Tetragonal V3AgCu from first principles

This crystal was derived from V3PdCu (I4mm) by replacing Pd by Ag.

r2SCAN: meta-GGA DFT (our DFT code), gave the structure
PBEsol: plane-wave DFT (our DFT code), relaxed for itself

Computing times, on virtual CPUs of a shared AMD EPYC server
Method | k-points | One run
r2SCAN (our DFT code) | 12×12×12 | 75 s on 1 CPU
PBEsol (our DFT code) | 12×12×12 | 56 s on 1 CPU
MS-B86bl (VASP) | 12×12×12 | not given
r2SCAN+SOC (our DFT code) | 12×12×12 | 1.9 min on 4 CPUs
HSE06 (our DFT code) | 10×10×10 | 58 s on 8 CPUs
One run is the wall time to compute the 5-atom cell from scratch, at fixed geometry with those k-points, plus any analysis of its bands, orbitals and charges, which differs between methods.

The plasma energy is the unscreened one, from the bands' slopes on the Fermi surface, which was sampled on a fine grid of its own, and not on the k-mesh. It is not the plasmon's energy, which is shifted by transitions between bands. Among metals that have been measured, Drude fits to optical data mostly come within 10% of such values for simple and noble metals. They are up to about 40% lower for transition metals and their compounds, and lower still for strongly correlated ones. The mean over directions is a root mean square. The resistivity is only the part that phonons cause in a perfect, ordered crystal, by the Boltzmann equation with harmonic phonons and no thermal expansion. In tests, half of 74 compounds measured 1.1 to 2 times r2SCAN's value, or 1.2 to 2.1 times PBEsol's, in part from their defects. A quarter measured more, carbides often several times as much, and a few about a third less than was computed. With a mean free path under about 3 nm a real metal's resistivity begins to saturate. That is left out, and may be why PBEsol puts titanium's and vanadium's about 25% high. Vanadium's is 60% high in r2SCAN, which makes its coupling too strong. The mean over directions is the inverse of the mean conductivity, and is near a polycrystal's value.

Method | Formation energy (eV/atom) | Volume per atom (Å³) | Resistivity from phonons at 300 K (mean over directions), in μΩ cm | Drude plasma energy (mean over directions), in eV
r2SCAN | 0.111 | 13.65 | 46.9 | 3.75
PBEsol | 0.093 | 13.37 | 39.2 | 3.92

It has no band gap in r2SCAN, and the states at the Fermi level are mainly V d. It has none in HSE06 either.

At 0 K, r2SCAN finds no imaginary vibration in a supercell of 320 atoms. In r2SCAN it is unstable against its elements.

{"space_group": "I4mm (No. 107)", "abc_angstrom": [3.042, 3.042, 14.751], "angles": [90, 90, 90], "sites": [["V", "2a", 0, 0, 0.0011], ["V", "2a", 0, 0, 0.8172], ["V", "2a", 0, 0, 0.4077], ["Cu", "2a", 0, 0, 0.5958], ["Ag", "2a", 0, 0, 0.2005]]}